Relaxed structures: ZrTaC2

One point defect at a time was put into ZrTaC2: C vacancy (site 3 of 6); Zr-on-Ta antisite (site 1 of 3). The perfect cell has 36 atoms. Its lattice was held, and the atoms relaxed.

A neutral C vacancy (site 3 of 6) in ZrTaC2 (P3m1), 36-atom cell, relaxed in r2SCAN:
{"group": "P31m", "cell": {"a": 5.602, "c": 15.896}, "sites": [["C", "1a", 0, 0, 0.0851], ["C", "2b", "1/3", "2/3", 0.0853], ["C", "2b", "1/3", "2/3", 0.5925], ["C", "3c", 0, 0.334, 0.9095], ["C", "3c", 0, 0.3346, 0.4198], ["C", "3c", 0, 0.6674, 0.2426], ["C", "3c", 0, 0.6684, 0.7496], ["Ta", "1a", 0, 0, 0.8255], ["Ta", "2b", "1/3", "2/3", 0.8331], ["Ta", "3c", 0, 0.3318, 0.1653], ["Ta", "3c", 0, 0.3605, 0.6747], ["Zr", "1a", 0, 0, 0.3334], ["Zr", "2b", "1/3", "2/3", 0.3301], ["Zr", "3c", 0, 0.6524, 0.5014], ["Zr", "3c", 0, 0.6683, 0.9974]]}

A neutral C vacancy (site 3 of 6) in ZrTaC2 (P3m1), 36-atom cell, relaxed in PBEsol:
{"group": "P31m", "cell": {"a": 5.563, "c": 15.791}, "sites": [["C", "1a", 0, 0, 0.085], ["C", "2b", "1/3", "2/3", 0.0852], ["C", "2b", "1/3", "2/3", 0.592], ["C", "3c", 0, 0.3334, 0.9098], ["C", "3c", 0, 0.3349, 0.4197], ["C", "3c", 0, 0.6674, 0.243], ["C", "3c", 0, 0.6681, 0.7496], ["Ta", "1a", 0, 0, 0.8262], ["Ta", "2b", "1/3", "2/3", 0.8329], ["Ta", "3c", 0, 0.3321, 0.1654], ["Ta", "3c", 0, 0.3585, 0.6743], ["Zr", "1a", 0, 0, 0.3331], ["Zr", "2b", "1/3", "2/3", 0.3301], ["Zr", "3c", 0, 0.653, 0.5014], ["Zr", "3c", 0, 0.6682, 0.9975]]}

A neutral C vacancy (site 3 of 6) in ZrTaC2 (P3m1), 36-atom cell, relaxed in r2SCAN+SOC:
{"group": "P31m", "cell": {"a": 5.6, "c": 15.895}, "sites": [["C", "1a", 0, 0, 0.0851], ["C", "2b", "1/3", "2/3", 0.0853], ["C", "2b", "1/3", "2/3", 0.5926], ["C", "3c", 0, 0.334, 0.9094], ["C", "3c", 0, 0.3346, 0.4198], ["C", "3c", 0, 0.6674, 0.2426], ["C", "3c", 0, 0.6685, 0.7496], ["Ta", "1a", 0, 0, 0.8254], ["Ta", "2b", "1/3", "2/3", 0.833], ["Ta", "3c", 0, 0.3318, 0.1653], ["Ta", "3c", 0, 0.3604, 0.6748], ["Zr", "1a", 0, 0, 0.3334], ["Zr", "2b", "1/3", "2/3", 0.3301], ["Zr", "3c", 0, 0.6525, 0.5015], ["Zr", "3c", 0, 0.6683, 0.9974]]}

A neutral Zr-on-Ta antisite (site 1 of 3) in ZrTaC2 (P3m1), 36-atom cell, relaxed in r2SCAN:
{"group": "P31m", "cell": {"a": 5.602, "c": 15.896}, "sites": [["C", "1a", 0, 0, 0.087], ["C", "1a", 0, 0, 0.5915], ["C", "2b", "1/3", "2/3", 0.0865], ["C", "2b", "1/3", "2/3", 0.5923], ["C", "3c", 0, 0.3332, 0.4176], ["C", "3c", 0, 0.3407, 0.9113], ["C", "3c", 0, 0.6613, 0.7491], ["C", "3c", 0, 0.6669, 0.2432], ["Ta", "2b", "1/3", "2/3", 0.8314], ["Ta", "3c", 0, 0.3326, 0.6699], ["Ta", "3c", 0, 0.3332, 0.165], ["Zr", "1a", 0, 0, 0.3319], ["Zr", "1a", 0, 0, 0.8309], ["Zr", "2b", "1/3", "2/3", 0.3319], ["Zr", "3c", 0, 0.6667, 0.5032], ["Zr", "3c", 0, 0.6677, 0.9988]]}

A neutral Zr-on-Ta antisite (site 1 of 3) in ZrTaC2 (P3m1), 36-atom cell, relaxed in PBEsol:
{"group": "P31m", "cell": {"a": 5.563, "c": 15.791}, "sites": [["C", "1a", 0, 0, 0.0868], ["C", "1a", 0, 0, 0.5911], ["C", "2b", "1/3", "2/3", 0.0863], ["C", "2b", "1/3", "2/3", 0.5918], ["C", "3c", 0, 0.3332, 0.4176], ["C", "3c", 0, 0.3403, 0.9116], ["C", "3c", 0, 0.6616, 0.7491], ["C", "3c", 0, 0.6668, 0.2435], ["Ta", "2b", "1/3", "2/3", 0.8315], ["Ta", "3c", 0, 0.3324, 0.6699], ["Ta", "3c", 0, 0.3333, 0.165], ["Zr", "1a", 0, 0, 0.3318], ["Zr", "1a", 0, 0, 0.831], ["Zr", "2b", "1/3", "2/3", 0.3318], ["Zr", "3c", 0, 0.6666, 0.5032], ["Zr", "3c", 0, 0.6678, 0.9988]]}

A neutral Zr-on-Ta antisite (site 1 of 3) in ZrTaC2 (P3m1), 36-atom cell, relaxed in r2SCAN+SOC:
{"group": "P31m", "cell": {"a": 5.6, "c": 15.895}, "sites": [["C", "1a", 0, 0, 0.087], ["C", "1a", 0, 0, 0.5916], ["C", "2b", "1/3", "2/3", 0.0865], ["C", "2b", "1/3", "2/3", 0.5923], ["C", "3c", 0, 0.3332, 0.4176], ["C", "3c", 0, 0.3408, 0.9113], ["C", "3c", 0, 0.6612, 0.7491], ["C", "3c", 0, 0.6668, 0.2431], ["Ta", "2b", "1/3", "2/3", 0.8314], ["Ta", "3c", 0, 0.3327, 0.67], ["Ta", "3c", 0, 0.3332, 0.165], ["Zr", "1a", 0, 0, 0.3319], ["Zr", "1a", 0, 0, 0.8309], ["Zr", "2b", "1/3", "2/3", 0.3318], ["Zr", "3c", 0, 0.6667, 0.5032], ["Zr", "3c", 0, 0.6677, 0.9988]]}
